Relaxed structures: C12H12O4

Hydrostatic pressure was applied to C12H12O4. The atoms and the lattice relaxed at each pressure.

C12H12O4 (C2/m), relaxed in r2SCAN+D3(BJ) (our DFT code):
{"group": "C2/m", "cell": {"a": 12.573, "b": 6.217, "c": 6.121, "beta": 90.32}, "sites": [["C", "4i", 0.0622, 0, 0.8176], ["C", "4i", 0.1045, 0, 0.0571], ["C", "4i", 0.1768, 0.5, 0.5489], ["C", "4i", 0.216, 0, 0.1322], ["C", "8j", 0.0205, 0.1771, 0.1201], ["H", "4i", 0.1116, 0, 0.6726], ["H", "4i", 0.1907, 0.5, 0.3738], ["H", "8j", 0.0396, 0.3199, 0.214], ["H", "8j", 0.1332, 0.3568, 0.5977], ["O", "4i", 0.205, 0.5, 0.981], ["O", "4i", 0.2193, 0, 0.3519]]}

C12H12O4 (C2/m), relaxed in rVV10 (our DFT code):
{"group": "C2/m", "cell": {"a": 12.667, "b": 6.201, "c": 6.072, "beta": 90.13}, "sites": [["C", "4i", 0.0622, 0, 0.815], ["C", "4i", 0.1044, 0, 0.0577], ["C", "4i", 0.1748, 0.5, 0.5457], ["C", "4i", 0.2159, 0, 0.1315], ["C", "8j", 0.0203, 0.1787, 0.1217], ["H", "4i", 0.1116, 0, 0.6676], ["H", "4i", 0.1884, 0.5, 0.3678], ["H", "8j", 0.0391, 0.3229, 0.217], ["H", "8j", 0.1316, 0.3553, 0.5964], ["O", "4i", 0.2054, 0.5, 0.9857], ["O", "4i", 0.2203, 0, 0.3558]]}

C12H12O4 (C2/m), relaxed in optB88-vdW (VASP):
{"group": "C2/m", "cell": {"a": 12.636, "b": 6.179, "c": 6.092, "beta": 90.27}, "sites": [["C", "4i", 0.0621, 0, 0.8156], ["C", "4i", 0.1047, 0, 0.0574], ["C", "4i", 0.1756, 0.5, 0.5446], ["C", "4i", 0.216, 0, 0.1322], ["C", "8j", 0.0205, 0.1793, 0.1213], ["H", "4i", 0.1113, 0, 0.6685], ["H", "4i", 0.1899, 0.5, 0.3677], ["H", "8j", 0.0393, 0.3238, 0.2163], ["H", "8j", 0.1322, 0.3547, 0.5945], ["O", "4i", 0.2046, 0.5, 0.9831], ["O", "4i", 0.2198, 0, 0.3554]]}

C12H12O4 (C2/m), relaxed in SCAN+rVV10 (VASP):
{"group": "C2/m", "cell": {"a": 12.377, "b": 6.1, "c": 6.106, "beta": 90.14}, "sites": [["C", "4i", 0.0638, 0, 0.8179], ["C", "4i", 0.1058, 0, 0.0578], ["C", "4i", 0.1752, 0.5, 0.5414], ["C", "4i", 0.2181, 0, 0.1349], ["C", "8j", 0.0203, 0.1801, 0.1204], ["H", "4i", 0.1143, 0, 0.6725], ["H", "4i", 0.1914, 0.5, 0.3662], ["H", "8j", 0.0393, 0.3258, 0.2145], ["H", "8j", 0.1306, 0.3537, 0.589], ["O", "4i", 0.2004, 0.5, 0.9769], ["O", "4i", 0.2202, 0, 0.3551]]}

C12H12O4 (C2/m), relaxed in r2SCAN+D4 (our DFT code):
{"group": "C2/m", "cell": {"a": 12.574, "b": 6.236, "c": 6.146, "beta": 90.34}, "sites": [["C", "4i", 0.0624, 0, 0.8187], ["C", "4i", 0.1045, 0, 0.0575], ["C", "4i", 0.1771, 0.5, 0.5492], ["C", "4i", 0.2159, 0, 0.1325], ["C", "8j", 0.0203, 0.1766, 0.1198], ["H", "4i", 0.1119, 0, 0.6744], ["H", "4i", 0.1911, 0.5, 0.3748], ["H", "8j", 0.0393, 0.3191, 0.2134], ["H", "8j", 0.1334, 0.3572, 0.5977], ["O", "4i", 0.2051, 0.5, 0.98], ["O", "4i", 0.2191, 0, 0.3516]]}

C12H12O4 (C2/m), relaxed in HSE06+D3(BJ) (our DFT code):
{"group": "C2/m", "cell": {"a": 12.991, "b": 6.41, "c": 5.985, "beta": 90.18}, "sites": [["C", "4i", 0.0569, 0, 0.1908], ["C", "4i", 0.1012, 0, 0.9506], ["C", "4i", 0.1794, 0.5, 0.4251], ["C", "4i", 0.2106, 0, 0.8852], ["C", "8j", 0.0217, 0.171, 0.8796], ["H", "4i", 0.1027, 0, 0.3428], ["H", "4i", 0.1887, 0.5, 0.6055], ["H", "8j", 0.0417, 0.3094, 0.7851], ["H", "8j", 0.1381, 0.3614, 0.3703], ["O", "4i", 0.2163, 0.5, 0.9899], ["O", "4i", 0.2189, 0, 0.6632]]}

C12H12O4 (C2/m), relaxed in LDA (CP2K):
{"group": "C2/m", "cell": {"a": 12.438, "b": 6.036, "c": 5.896, "beta": 90.86}, "sites": [["C", "4i", 0.063, 0, 0.1906], ["C", "4i", 0.1051, 0, 0.9449], ["C", "4i", 0.1755, 0.5, 0.4539], ["C", "4i", 0.2166, 0, 0.8712], ["C", "8j", 0.0203, 0.1812, 0.8767], ["H", "4i", 0.1136, 0, 0.3446], ["H", "4i", 0.1892, 0.5, 0.6389], ["H", "8j", 0.04, 0.3298, 0.7797], ["H", "8j", 0.1308, 0.3512, 0.4005], ["O", "4i", 0.2026, 0.5, 0.0087], ["O", "4i", 0.22, 0, 0.6436]]}

C12H12O4 (C2/m), at 1.5 GPa, relaxed in r2SCAN+D3(BJ) (our DFT code):
{"group": "C2/m", "cell": {"a": 12.096, "b": 5.981, "c": 6.096, "beta": 90.39}, "sites": [["C", "4i", 0.0679, 0, 0.8222], ["C", "4i", 0.1075, 0, 0.065], ["C", "4i", 0.1708, 0.5, 0.5277], ["C", "4i", 0.2219, 0, 0.1468], ["C", "8j", 0.0189, 0.1836, 0.1218], ["H", "4i", 0.1214, 0, 0.6803], ["H", "4i", 0.1877, 0.5, 0.3529], ["H", "8j", 0.0363, 0.332, 0.217], ["H", "8j", 0.125, 0.3511, 0.5738], ["O", "4i", 0.1944, 0.5, 0.962], ["O", "4i", 0.2227, 0, 0.3672]]}

C12H12O4 (C2/m), at 1.5 GPa, relaxed in rVV10 (our DFT code):
{"group": "C2/m", "cell": {"a": 12.299, "b": 5.999, "c": 6.031, "beta": 90.09}, "sites": [["C", "4i", 0.0662, 0, 0.8171], ["C", "4i", 0.1068, 0, 0.0629], ["C", "4i", 0.1704, 0.5, 0.5292], ["C", "4i", 0.2205, 0, 0.1417], ["C", "8j", 0.0194, 0.1843, 0.1233], ["H", "4i", 0.1184, 0, 0.6709], ["H", "4i", 0.1865, 0.5, 0.3509], ["H", "8j", 0.037, 0.3331, 0.2199], ["H", "8j", 0.1256, 0.3504, 0.5781], ["O", "4i", 0.1971, 0.5, 0.9726], ["O", "4i", 0.2227, 0, 0.3672]]}

C12H12O4 (C2/m), at 1.5 GPa, relaxed in r2SCAN+D4 (our DFT code):
{"group": "C2/m", "cell": {"a": 12.105, "b": 5.993, "c": 6.106, "beta": 90.43}, "sites": [["C", "4i", 0.0678, 0, 0.8224], ["C", "4i", 0.1075, 0, 0.0649], ["C", "4i", 0.1708, 0.5, 0.5282], ["C", "4i", 0.2218, 0, 0.1465], ["C", "8j", 0.019, 0.1833, 0.1217], ["H", "4i", 0.1213, 0, 0.6808], ["H", "4i", 0.1877, 0.5, 0.3537], ["H", "8j", 0.0364, 0.3314, 0.2167], ["H", "8j", 0.1251, 0.3514, 0.5743], ["O", "4i", 0.1946, 0.5, 0.9622], ["O", "4i", 0.2226, 0, 0.3667]]}

C12H12O4 (C2/m), at 1.5 GPa, relaxed in HSE06+D3(BJ) (our DFT code):
{"group": "C2/m", "cell": {"a": 12.432, "b": 6.095, "c": 5.946, "beta": 90.21}, "sites": [["C", "4i", 0.0625, 0, 0.8134], ["C", "4i", 0.1049, 0, 0.0583], ["C", "4i", 0.173, 0.5, 0.5442], ["C", "4i", 0.2176, 0, 0.1338], ["C", "8j", 0.0206, 0.1794, 0.1228], ["H", "4i", 0.1123, 0, 0.6642], ["H", "4i", 0.186, 0.5, 0.3638], ["H", "8j", 0.0394, 0.3249, 0.219], ["H", "8j", 0.129, 0.3543, 0.5951], ["O", "4i", 0.2037, 0.5, 0.9843], ["O", "4i", 0.2225, 0, 0.3575]]}

C12H12O4 (C2/m), at 1.5 GPa, relaxed in LDA (CP2K):
{"group": "C2/m", "cell": {"a": 12.101, "b": 5.863, "c": 5.871, "beta": 90.58}, "sites": [["C", "4i", 0.0668, 0, 0.1874], ["C", "4i", 0.1073, 0, 0.9388], ["C", "4i", 0.171, 0.5, 0.4716], ["C", "4i", 0.2209, 0, 0.8596], ["C", "8j", 0.0194, 0.186, 0.8752], ["H", "4i", 0.1201, 0, 0.3392], ["H", "4i", 0.1869, 0.5, 0.6566], ["H", "8j", 0.0379, 0.3389, 0.7767], ["H", "8j", 0.1248, 0.3468, 0.4204], ["O", "4i", 0.195, 0.5, 0.0239], ["O", "4i", 0.2227, 0, 0.6313]]}

C12H12O4 (C2/m), at 3 GPa, relaxed in r2SCAN+D3(BJ) (our DFT code):
{"group": "C2/m", "cell": {"a": 11.917, "b": 5.851, "c": 6.028, "beta": 90.15}, "sites": [["C", "4i", 0.0699, 0, 0.8214], ["C", "4i", 0.1086, 0, 0.0669], ["C", "4i", 0.1681, 0.5, 0.5206], ["C", "4i", 0.2242, 0, 0.1503], ["C", "8j", 0.0184, 0.1872, 0.1233], ["H", "4i", 0.1249, 0, 0.6787], ["H", "4i", 0.186, 0.5, 0.3441], ["H", "8j", 0.0352, 0.3385, 0.2197], ["H", "8j", 0.1216, 0.3479, 0.5668], ["O", "4i", 0.1905, 0.5, 0.9592], ["O", "4i", 0.2243, 0, 0.3727]]}

C12H12O4 (C2/m), at 3 GPa, relaxed in rVV10 (our DFT code):
{"group": "C2/m", "cell": {"a": 12.086, "b": 5.876, "c": 5.991, "beta": 90.09}, "sites": [["C", "4i", 0.0687, 0, 0.1821], ["C", "4i", 0.1081, 0, 0.9342], ["C", "4i", 0.1678, 0.5, 0.4795], ["C", "4i", 0.223, 0, 0.853], ["C", "8j", 0.0186, 0.1877, 0.8756], ["H", "4i", 0.1227, 0, 0.3279], ["H", "4i", 0.1854, 0.5, 0.6585], ["H", "8j", 0.0354, 0.3391, 0.7778], ["H", "8j", 0.122, 0.3473, 0.4313], ["O", "4i", 0.1924, 0.5, 0.0335], ["O", "4i", 0.2242, 0, 0.6264]]}

C12H12O4 (C2/m), at 3 GPa, relaxed in r2SCAN+D4 (our DFT code):
{"group": "C2/m", "cell": {"a": 11.923, "b": 5.86, "c": 6.038, "beta": 90.19}, "sites": [["C", "4i", 0.0699, 0, 0.8216], ["C", "4i", 0.1087, 0, 0.0669], ["C", "4i", 0.1681, 0.5, 0.5208], ["C", "4i", 0.2241, 0, 0.1502], ["C", "8j", 0.0184, 0.187, 0.1231], ["H", "4i", 0.1248, 0, 0.6792], ["H", "4i", 0.186, 0.5, 0.3446], ["H", "8j", 0.0352, 0.338, 0.2195], ["H", "8j", 0.1217, 0.348, 0.567], ["O", "4i", 0.1906, 0.5, 0.9591], ["O", "4i", 0.2242, 0, 0.3725]]}

C12H12O4 (C2/m), at 3 GPa, relaxed in HSE06+D3(BJ) (our DFT code):
{"group": "C2/m", "cell": {"a": 12.145, "b": 5.929, "c": 5.913, "beta": 90.1}, "sites": [["C", "4i", 0.0658, 0, 0.815], ["C", "4i", 0.1067, 0, 0.0624], ["C", "4i", 0.1698, 0.5, 0.5313], ["C", "4i", 0.2211, 0, 0.1419], ["C", "8j", 0.0197, 0.184, 0.124], ["H", "4i", 0.1179, 0, 0.6669], ["H", "4i", 0.1848, 0.5, 0.3505], ["H", "8j", 0.0376, 0.3333, 0.2213], ["H", "8j", 0.1245, 0.3503, 0.5808], ["O", "4i", 0.1972, 0.5, 0.974], ["O", "4i", 0.2242, 0, 0.3666]]}

C12H12O4 (C2/m), at 3 GPa, relaxed in LDA (CP2K):
{"group": "C2/m", "cell": {"a": 11.931, "b": 5.753, "c": 5.832, "beta": 90.68}, "sites": [["C", "4i", 0.0686, 0, 0.1874], ["C", "4i", 0.1085, 0, 0.937], ["C", "4i", 0.1685, 0.5, 0.4781], ["C", "4i", 0.2231, 0, 0.8562], ["C", "8j", 0.019, 0.1891, 0.8742], ["H", "4i", 0.1231, 0, 0.3395], ["H", "4i", 0.1855, 0.5, 0.6639], ["H", "8j", 0.0369, 0.3444, 0.7745], ["H", "8j", 0.1216, 0.3439, 0.4272], ["O", "4i", 0.1911, 0.5, 0.0276], ["O", "4i", 0.2242, 0, 0.6267]]}

C12H12O4 (C2/m), at 4.5 GPa, relaxed in r2SCAN+D3(BJ) (our DFT code):
{"group": "C2/m", "cell": {"a": 11.79, "b": 5.758, "c": 5.974, "beta": 90.06}, "sites": [["C", "4i", 0.0714, 0, 0.1794], ["C", "4i", 0.1094, 0, 0.9317], ["C", "4i", 0.1662, 0.5, 0.4845], ["C", "4i", 0.2257, 0, 0.8473], ["C", "8j", 0.018, 0.1898, 0.8756], ["H", "4i", 0.1274, 0, 0.3228], ["H", "4i", 0.1849, 0.5, 0.6623], ["H", "8j", 0.0343, 0.343, 0.7779], ["H", "8j", 0.1192, 0.3455, 0.438], ["O", "4i", 0.1877, 0.5, 0.0425], ["O", "4i", 0.2254, 0, 0.6233]]}

C12H12O4 (C2/m), at 4.5 GPa, relaxed in rVV10 (our DFT code):
{"group": "C2/m", "cell": {"a": 11.957, "b": 5.783, "c": 5.947, "beta": 90.28}, "sites": [["C", "4i", 0.0702, 0, 0.1825], ["C", "4i", 0.1089, 0, 0.9328], ["C", "4i", 0.1662, 0.5, 0.4843], ["C", "4i", 0.2244, 0, 0.8505], ["C", "8j", 0.0182, 0.1902, 0.8746], ["H", "4i", 0.1252, 0, 0.3288], ["H", "4i", 0.1845, 0.5, 0.6644], ["H", "8j", 0.0345, 0.3436, 0.7757], ["H", "8j", 0.1199, 0.3449, 0.436], ["O", "4i", 0.1897, 0.5, 0.0357], ["O", "4i", 0.2251, 0, 0.6227]]}

C12H12O4 (C2/m), at 4.5 GPa, relaxed in optB88-vdW (VASP):
{"group": "C2/m", "cell": {"a": 11.922, "b": 5.77, "c": 5.957, "beta": 90.21}, "sites": [["C", "4i", 0.0703, 0, 0.1822], ["C", "4i", 0.1092, 0, 0.9331], ["C", "4i", 0.1667, 0.5, 0.4853], ["C", "4i", 0.2246, 0, 0.8501], ["C", "8j", 0.0183, 0.1906, 0.8748], ["H", "4i", 0.1253, 0, 0.3282], ["H", "4i", 0.1857, 0.5, 0.6647], ["H", "8j", 0.0347, 0.3439, 0.776], ["H", "8j", 0.1202, 0.3446, 0.4376], ["O", "4i", 0.1889, 0.5, 0.0375], ["O", "4i", 0.2248, 0, 0.6231]]}

C12H12O4 (C2/m), at 4.5 GPa, relaxed in SCAN+rVV10 (VASP):
{"group": "C2/m", "cell": {"a": 11.699, "b": 5.717, "c": 5.975, "beta": 90.11}, "sites": [["C", "4i", 0.0731, 0, 0.1772], ["C", "4i", 0.1098, 0, 0.9291], ["C", "4i", 0.1644, 0.5, 0.4883], ["C", "4i", 0.2262, 0, 0.8442], ["C", "8j", 0.0173, 0.1908, 0.8753], ["H", "4i", 0.1305, 0, 0.3194], ["H", "4i", 0.1838, 0.5, 0.6662], ["H", "8j", 0.0329, 0.3452, 0.7773], ["H", "8j", 0.1172, 0.3439, 0.4416], ["O", "4i", 0.186, 0.5, 0.0451], ["O", "4i", 0.2263, 0, 0.6203]]}

C12H12O4 (C2/m), at 4.5 GPa, relaxed in r2SCAN+D4 (our DFT code):
{"group": "C2/m", "cell": {"a": 11.793, "b": 5.765, "c": 5.984, "beta": 90.03}, "sites": [["C", "4i", 0.0714, 0, 0.179], ["C", "4i", 0.1095, 0, 0.9316], ["C", "4i", 0.1662, 0.5, 0.4843], ["C", "4i", 0.2256, 0, 0.8474], ["C", "8j", 0.018, 0.1896, 0.8757], ["H", "4i", 0.1274, 0, 0.3221], ["H", "4i", 0.1849, 0.5, 0.6619], ["H", "8j", 0.0343, 0.3427, 0.7782], ["H", "8j", 0.1193, 0.3456, 0.438], ["O", "4i", 0.1878, 0.5, 0.0427], ["O", "4i", 0.2253, 0, 0.6235]]}

C12H12O4 (C2/m), at 4.5 GPa, relaxed in HSE06+D3(BJ) (our DFT code):
{"group": "C2/m", "cell": {"a": 11.96, "b": 5.816, "c": 5.878, "beta": 90.07}, "sites": [["C", "4i", 0.068, 0, 0.1844], ["C", "4i", 0.1078, 0, 0.9352], ["C", "4i", 0.1677, 0.5, 0.4764], ["C", "4i", 0.2233, 0, 0.8536], ["C", "8j", 0.0191, 0.1872, 0.875], ["H", "4i", 0.1217, 0, 0.3323], ["H", "4i", 0.1839, 0.5, 0.6579], ["H", "8j", 0.0363, 0.339, 0.7767], ["H", "8j", 0.1215, 0.3474, 0.4274], ["O", "4i", 0.1931, 0.5, 0.0314], ["O", "4i", 0.2254, 0, 0.6278]]}

C12H12O4 (C2/m), at 4.5 GPa, relaxed in LDA (CP2K):
{"group": "C2/m", "cell": {"a": 11.759, "b": 5.668, "c": 5.817, "beta": 90.73}, "sites": [["C", "4i", 0.071, 0, 0.1855], ["C", "4i", 0.1095, 0, 0.9337], ["C", "4i", 0.1664, 0.5, 0.4858], ["C", "4i", 0.2251, 0, 0.8507], ["C", "8j", 0.0182, 0.1915, 0.8735], ["H", "4i", 0.1272, 0, 0.3364], ["H", "4i", 0.1846, 0.5, 0.6717], ["H", "8j", 0.035, 0.3488, 0.7728], ["H", "8j", 0.1187, 0.3415, 0.4357], ["O", "4i", 0.1873, 0.5, 0.0343], ["O", "4i", 0.2253, 0, 0.6209]]}
